Relaxed structures: Nb4N3

In Nb4N3, every Nb atom was replaced by V or Ta. Each began in the structure of Nb4N3, and the atoms and the lattice relaxed within its symmetry.

Nb4N3 (I4/mmm), relaxed in MS-B86bl (VASP):
{"group": "I4/mmm", "cell": {"a": 4.387, "c": 8.614}, "sites": [["N", "2a", 0, 0, 0], ["N", "4d", 0, 0.5, 0.25], ["Nb", "4c", 0, 0.5, 0], ["Nb", "4e", 0, 0, 0.2563]]}

V4N3 (I4/mmm), relaxed in r2SCAN (VASP):
{"group": "I4/mmm", "cell": {"a": 4.067, "c": 7.969}, "sites": [["N", "2a", 0, 0, 0], ["N", "4d", 0, 0.5, 0.25], ["V", "4c", 0, 0.5, 0], ["V", "4e", 0, 0, 0.2553]]}

V4N3 (I4/mmm), relaxed in PBEsol (VASP):
{"group": "I4/mmm", "cell": {"a": 4.038, "c": 7.954}, "sites": [["N", "2a", 0, 0, 0], ["N", "4d", 0, 0.5, 0.25], ["V", "4c", 0, 0.5, 0], ["V", "4e", 0, 0, 0.2474]]}

V4N3 (I4/mmm), relaxed in MS-B86bl (VASP):
{"group": "I4/mmm", "cell": {"a": 4.075, "c": 7.976}, "sites": [["N", "2a", 0, 0, 0], ["N", "4d", 0, 0.5, 0.25], ["V", "4c", 0, 0.5, 0], ["V", "4e", 0, 0, 0.2572]]}

Ta4N3 (I4/mmm), relaxed in r2SCAN (VASP):
{"group": "I4/mmm", "cell": {"a": 4.387, "c": 8.594}, "sites": [["N", "2a", 0, 0, 0], ["N", "4d", 0, 0.5, 0.25], ["Ta", "4c", 0, 0.5, 0], ["Ta", "4e", 0, 0, 0.2691]]}

Ta4N3 (I4/mmm), relaxed in PBEsol (VASP):
{"group": "I4/mmm", "cell": {"a": 4.36, "c": 8.552}, "sites": [["N", "2a", 0, 0, 0], ["N", "4d", 0, 0.5, 0.25], ["Ta", "4c", 0, 0.5, 0], ["Ta", "4e", 0, 0, 0.2611]]}

Ta4N3 (I4/mmm), relaxed in MS-B86bl (VASP):
{"group": "I4/mmm", "cell": {"a": 4.376, "c": 8.577}, "sites": [["N", "2a", 0, 0, 0], ["N", "4d", 0, 0.5, 0.25], ["Ta", "4c", 0, 0.5, 0], ["Ta", "4e", 0, 0, 0.2649]]}

V4N3 (I4/mmm), held on the lattice of Nb4N3, relaxed in r2SCAN (VASP):
{"group": "I4/mmm", "cell": {"a": 4.395, "c": 8.615}, "sites": [["N", "2a", 0, 0, 0], ["N", "4d", 0, 0.5, 0.25], ["V", "4c", 0, 0.5, 0], ["V", "4e", 0, 0, 0.2263]]}

V4N3 (I4/mmm), held on the lattice of Nb4N3, relaxed in PBEsol (VASP):
{"group": "I4/mmm", "cell": {"a": 4.359, "c": 8.581}, "sites": [["N", "2a", 0, 0, 0], ["N", "4d", 0, 0.5, 0.25], ["V", "4c", 0, 0.5, 0], ["V", "4e", 0, 0, 0.2258]]}

V4N3 (I4/mmm), held on the lattice of Nb4N3, relaxed in MS-B86bl (VASP):
{"group": "I4/mmm", "cell": {"a": 4.387, "c": 8.614}, "sites": [["N", "2a", 0, 0, 0], ["N", "4d", 0, 0.5, 0.25], ["V", "4c", 0, 0.5, 0], ["V", "4e", 0, 0, 0.2274]]}
